Relaxed structures: AlIn3P2As2

One point defect at a time was put into AlIn3P2As2: Al vacancy; Al-on-In antisite (site 3 of 3). The perfect cell has 32 atoms. Its lattice was held, and the atoms relaxed.

A neutral Al vacancy in AlIn3P2As2 (Pm), 32-atom cell, spin-polarized, relaxed in PBEsol (Quantum ESPRESSO):
31
Lattice="-8.2915 -0.0049 -5.8549 8.2915 -0.0049 -5.8549 0 -8.322 5.848" pbc="T T T"
As 0 -1.178 -10.267
In -2.087 -1.222 -8.635
In 2.087 -1.222 -8.635
P -2.062 -3.159 -7.014
P 2.062 -3.159 -7.014
Al -4.18 -3.18 -5.941
Al 4.18 -3.18 -5.941
In 0 -7.178 -5.745
As 0 -1.468 -4.721
P 0 -4.895 -4.597
P -4.157 -5.057 -4.452
P 4.157 -5.057 -4.452
As -4.148 -1.175 -4.456
As 4.148 -1.175 -4.456
In -2.01 -5.056 -3.046
In 2.01 -5.056 -3.046
In -1.969 -1.182 -2.962
In 1.969 -1.182 -2.962
In -6.212 -5.018 -2.9
In 6.212 -5.018 -2.9
As -6.249 -7.277 -1.55
As 6.249 -7.277 -1.55
As -2.038 -7.237 -1.533
As 2.038 -7.237 -1.533
P -2.032 -3.151 -1.327
P 2.032 -3.151 -1.327
In -4.15 -7.224 0.04
In 4.15 -7.224 0.04
Al 0 -3.184 -0.027
In 0 -7.302 0.147
P 0 -5.063 1.446

A neutral Al-on-In antisite (site 3 of 3) in AlIn3P2As2 (Pm), 32-atom cell, relaxed in PBEsol (Quantum ESPRESSO):
32
Lattice="-8.2915 -0.0049 -5.8549 8.2915 -0.0049 -5.8549 0 -8.322 5.848" pbc="T T T"
As -0.018 -1.18 -10.311
In -2.108 -1.165 -8.732
In 2.073 -1.171 -8.732
P 2.073 -3.184 -7.153
P -2.061 -3.158 -7.14
Al -4.153 -3.163 -5.915
Al 0.016 -3.172 -5.872
Al 4.129 -3.172 -5.872
In 0.02 -7.251 -5.841
P -4.153 -5.059 -4.471
P 0.004 -5.084 -4.469
P 4.142 -5.084 -4.469
As -4.128 -1.175 -4.456
As 0.113 -1.185 -4.381
As 4.033 -1.185 -4.381
In -6.219 -5.115 -2.975
In -2.075 -5.078 -2.978
In 6.221 -5.078 -2.978
In 2.073 -5.046 -2.979
In -2.038 -1.16 -2.877
Al 2.073 -1.171 -2.874
As -6.219 -7.371 -1.61
As -2.058 -7.259 -1.515
As 6.204 -7.259 -1.515
As 2.073 -7.242 -1.534
P 2.073 -3.045 -1.369
P -2.085 -3.153 -1.285
Al 0.007 -3.158 -0.06
In -4.166 -7.247 0.014
In 0.019 -7.25 0.069
In 4.127 -7.25 0.069
P 0.007 -5.054 1.384
